Relaxed structures: EuNi2As2

The amount of Cu in EuNi2As2 was varied, by putting it in place of one Ni atom in cells of 25 and 10 atoms. In each cell the atoms and the lattice relaxed.

Cu substituting for Ni in EuNi2As2 (I4/mmm), 25% Cu, spin-polarized, relaxed in PBE (VASP):
10
Lattice="4.1073 4.1073 0 4.1138 -4.1138 0 -2.0537 -2.0537 -5.151" pbc="T T T"
As 0 -0.042 -3.808
As 4.111 0.039 -3.808
Ni 2.059 -4.112 -2.575
Ni 0.002 -2.055 -2.575
Cu 4.112 -2.059 -2.575
Ni 2.055 -0.002 -2.575
As 2.015 -2.057 -1.343
As 2.096 2.054 -1.343
Eu 4.112 -4.112 0
Eu 4.112 -0.005 0
